Relaxed structures: La2WO6

Films of La2WO6 were cut with (010) or (100) faces. Each has the bulk's composition, and bare surfaces. The in-plane lattice was held at the bulk's, and all atoms relaxed.

La2WO6 (Pmn21), relaxed in HSE06:
{"group": "Pmn2_1", "cell": {"a": 16.549, "b": 8.867, "c": 5.517}, "sites": [["La", "2a", 0, 0.4616, 0.9081], ["La", "2a", 0, 0.789, 0.3224], ["La", "4b", 0.1597, 0.4943, 0.4119], ["La", "4b", 0.1813, 0.159, 0.9438], ["O", "2a", 0, 0.0531, 0.4413], ["O", "2a", 0, 0.4922, 0.4488], ["O", "4b", 0.0793, 0.2888, 0.1808], ["O", "4b", 0.0835, 0.2862, 0.6625], ["O", "4b", 0.0955, 0.6263, 0.0763], ["O", "4b", 0.0999, 0.7288, 0.6343], ["O", "4b", 0.1109, 0.917, 0.0541], ["O", "4b", 0.2291, 0.9277, 0.7646], ["O", "4b", 0.2413, 0.7028, 0.1362], ["O", "4b", 0.2448, 0.6392, 0.6763], ["W", "2a", 0, 0.2514, 0.4272], ["W", "4b", 0.168, 0.7702, 0.8945]]}

The (010) surface of La2WO6 (Pmn21), 8.8 Å film, relaxed in HSE06:
54
Lattice="5.5168 0 0 0 16.5498 0 0 0 20.9022" pbc="T T F"
O 2.283 0 6.416
O 1.508 4.392 6.685
O 1.508 12.158 6.685
O 3.197 6.528 6.79
O 3.197 10.022 6.79
La 5.268 3.105 7.605
La 5.268 13.445 7.605
W 2.231 5.542 7.88
W 2.231 11.008 7.88
La 4.537 8.275 8.033
W 2.344 0 8.127
O 0.721 6.561 8.244
O 0.721 9.988 8.244
O 0.973 1.318 8.548
O 3.623 1.37 8.474
O 0.973 15.232 8.548
O 3.623 15.18 8.474
O 3.529 4.293 8.575
O 3.529 12.257 8.575
O 0.879 4.134 9.279
O 0.879 12.415 9.279
O 3.117 6.678 9.389
O 3.117 9.872 9.389
La 5.003 0 10.06
La 2.258 2.634 10.408
O 5.255 8.275 10.433
La 2.258 13.916 10.408
O 2.497 0 10.47
La 5.016 5.641 10.494
La 5.016 10.909 10.494
La 2.245 8.275 10.842
O 0.359 1.597 11.513
O 0.359 14.953 11.513
O 3.638 4.14 11.624
O 3.638 12.409 11.624
O 0.771 3.982 12.327
O 0.771 12.568 12.327
O 0.865 6.905 12.429
O 3.731 6.957 12.354
O 0.865 9.645 12.429
O 3.731 9.593 12.354
O 3.479 1.713 12.658
O 3.479 14.836 12.658
W 5.102 8.275 12.775
La 1.778 0 12.869
W 4.989 2.733 13.023
W 4.989 13.817 13.023
La 2.509 5.17 13.297
La 2.509 11.38 13.297
O 0.439 1.747 14.112
O 0.439 14.803 14.112
O 4.266 3.883 14.217
O 4.266 12.666 14.217
O 5.041 8.275 14.487

The (010) surface of La2WO6 (Pmn21), 8.8 Å film, relaxed in PBEsol:
54
Lattice="5.4971 0 0 0 16.4741 0 0 0 20.9022" pbc="T T F"
O 2.254 0 6.392
O 1.513 4.354 6.701
O 1.513 12.12 6.701
O 3.197 6.504 6.831
O 3.197 9.97 6.831
La 5.246 3.104 7.613
La 5.246 13.37 7.613
W 2.215 5.508 7.927
W 2.215 10.966 7.927
W 2.329 0 8.117
La 4.496 8.237 8.062
O 0.694 6.539 8.271
O 0.694 9.935 8.271
O 0.959 1.327 8.544
O 3.618 1.377 8.457
O 0.959 15.147 8.544
O 3.618 15.097 8.457
O 3.533 4.26 8.629
O 3.533 12.214 8.629
O 0.896 4.13 9.278
O 0.896 12.344 9.278
O 3.099 6.646 9.43
O 3.099 9.828 9.43
La 4.98 0 10.031
O 2.481 0 10.446
La 2.267 2.617 10.394
La 2.267 13.857 10.394
La 5.016 5.62 10.508
O 5.23 8.237 10.456
La 5.016 10.854 10.508
La 2.232 8.237 10.872
O 0.35 1.591 11.473
O 0.35 14.883 11.473
O 3.645 4.107 11.624
O 3.645 12.367 11.624
O 0.784 3.977 12.273
O 0.784 12.497 12.273
O 0.87 6.86 12.446
O 3.707 6.91 12.358
O 0.87 9.615 12.446
O 3.707 9.564 12.358
O 3.442 1.698 12.631
O 3.442 14.776 12.631
La 1.748 0 12.84
W 5.078 8.237 12.785
W 4.963 2.729 12.975
W 4.963 13.745 12.975
La 2.498 5.133 13.289
La 2.498 11.341 13.289
O 0.449 1.733 14.072
O 0.449 14.741 14.072
O 4.261 3.883 14.201
O 4.261 12.591 14.201
O 5.003 8.237 14.51

The (010) surface of La2WO6 (Pmn21), 8.8 Å film, relaxed in r2SCAN:
54
Lattice="5.5286 0 0 0 16.5798 0 0 0 20.9022" pbc="T T F"
O 2.277 0 6.373
O 1.539 4.374 6.682
O 1.539 12.206 6.682
O 3.219 6.53 6.796
O 3.219 10.05 6.796
La 5.271 3.115 7.585
La 5.271 13.465 7.585
W 2.237 5.542 7.888
W 2.237 11.037 7.888
La 4.543 8.29 8.035
W 2.342 0 8.092
O 0.71 6.562 8.224
O 0.71 10.018 8.224
O 3.63 1.372 8.447
O 3.63 15.208 8.447
O 0.975 1.323 8.526
O 0.975 15.257 8.526
O 3.54 4.291 8.602
O 3.54 12.289 8.602
O 0.882 4.141 9.27
O 0.882 12.439 9.27
O 3.102 6.679 9.407
O 3.102 9.901 9.407
La 5.008 0 10.045
La 2.27 2.643 10.399
O 5.262 8.29 10.426
La 2.27 13.937 10.399
O 2.497 0 10.476
La 5.034 5.647 10.503
La 5.034 10.932 10.503
La 2.244 8.29 10.857
O 0.338 1.611 11.496
O 0.338 14.969 11.496
O 3.646 4.149 11.633
O 3.646 12.431 11.633
O 0.776 3.999 12.3
O 0.776 12.581 12.3
O 3.739 6.967 12.376
O 3.739 9.613 12.376
O 0.865 6.918 12.455
O 0.865 9.662 12.455
O 3.474 1.728 12.678
O 3.474 14.852 12.678
W 5.106 8.29 12.81
La 1.779 0 12.867
W 5.001 2.747 13.014
W 5.001 13.832 13.014
La 2.507 5.175 13.317
La 2.507 11.405 13.317
O 0.455 1.76 14.106
O 0.455 14.82 14.106
O 4.304 3.916 14.221
O 4.304 12.663 14.221
O 5.041 8.29 14.529

The (100) surface of La2WO6 (Pmn21), 11.0 Å film, relaxed in HSE06:
36
Lattice="8.8662 0 0 0 5.5168 0 0 0 24.0211" pbc="T T F"
O 5.697 0.626 6.694
O 3.06 3.633 6.781
O 6.783 3.769 6.821
La 4.809 2.579 7.593
O 8.475 0.264 7.793
W 6.781 5.259 7.804
La 1.699 4.537 8.076
O 6.1 1.046 9.22
O 6.233 4.027 9.217
O 2.661 0.86 9.378
O 3.368 3.318 9.547
O 0.737 3.039 9.677
W 2.116 2.186 10.622
La 4.586 5.169 10.563
La 7.456 2.461 10.775
O 0.675 1.326 11.477
O 3.19 1.036 11.893
O 2.512 3.518 11.909
O 6.354 0.759 12.112
O 5.676 3.794 12.129
O 8.191 4.085 12.544
La 1.41 5.219 13.246
W 6.75 4.945 13.399
La 4.28 2.411 13.458
O 8.129 0.281 14.344
O 5.498 0.559 14.474
O 6.205 3.618 14.643
O 2.634 1.269 14.804
O 2.766 3.804 14.801
La 7.167 1.779 15.945
W 2.085 2.5 16.217
O 0.391 3.022 16.228
La 4.057 5.338 16.428
O 5.806 0.875 17.24
O 2.083 1.01 17.2
O 3.169 3.384 17.327

The (100) surface of La2WO6 (Pmn21), 11.0 Å film, relaxed in PBEsol:
36
Lattice="8.8154 0 0 0 5.4971 0 0 0 24.0211" pbc="T T F"
O 5.623 0.602 6.715
O 3.026 3.596 6.797
O 6.731 3.715 6.85
La 4.762 2.551 7.637
O 8.429 0.266 7.789
W 6.729 5.224 7.827
La 1.687 4.533 8.093
O 6.063 1.043 9.245
O 6.183 3.994 9.253
O 2.664 0.871 9.37
O 3.342 3.338 9.537
O 0.711 3.047 9.68
W 2.1 2.19 10.629
La 4.548 5.154 10.573
La 7.401 2.464 10.777
O 0.65 1.326 11.486
O 3.16 1.031 11.902
O 2.524 3.532 11.91
O 6.291 0.783 12.111
O 5.655 3.779 12.119
O 8.165 4.075 12.535
La 1.414 5.213 13.244
La 4.267 2.406 13.448
W 6.715 4.939 13.393
O 8.105 0.299 14.341
O 5.474 0.589 14.484
O 6.152 3.62 14.651
O 2.632 1.246 14.768
O 2.752 3.792 14.776
La 7.129 1.784 15.928
W 2.086 2.476 16.194
O 0.386 3.015 16.232
La 4.053 5.3 16.384
O 5.79 0.847 17.224
O 2.084 0.967 17.171
O 3.193 3.35 17.306

The (100) surface of La2WO6 (Pmn21), 11.0 Å film, relaxed in r2SCAN:
36
Lattice="8.8888 0 0 0 5.5286 0 0 0 24.0211" pbc="T T F"
O 5.803 0.634 6.684
O 3.145 3.683 6.755
O 6.949 3.792 6.875
La 4.884 2.603 7.573
O 8.533 0.346 7.931
W 6.851 5.295 7.854
La 1.705 4.509 8.05
O 6.085 1.061 9.237
O 6.252 4.043 9.238
O 2.635 0.821 9.376
O 3.382 3.282 9.51
O 0.736 3.041 9.675
W 2.119 2.172 10.616
La 4.564 5.148 10.566
La 7.475 2.449 10.776
O 0.67 1.328 11.497
O 3.194 1.023 11.894
O 2.546 3.526 11.886
O 6.343 0.762 12.135
O 5.695 3.788 12.127
O 8.218 4.092 12.524
La 1.413 5.214 13.245
W 6.77 4.937 13.405
La 4.324 2.384 13.455
O 8.153 0.276 14.346
O 5.507 0.518 14.511
O 6.254 3.585 14.645
O 2.637 1.279 14.783
O 2.804 3.825 14.784
La 7.184 1.744 15.971
O 0.355 3.11 16.09
W 2.038 2.531 16.167
La 4.005 5.367 16.448
O 1.939 1.028 17.146
O 5.743 0.919 17.266
O 3.086 3.398 17.337
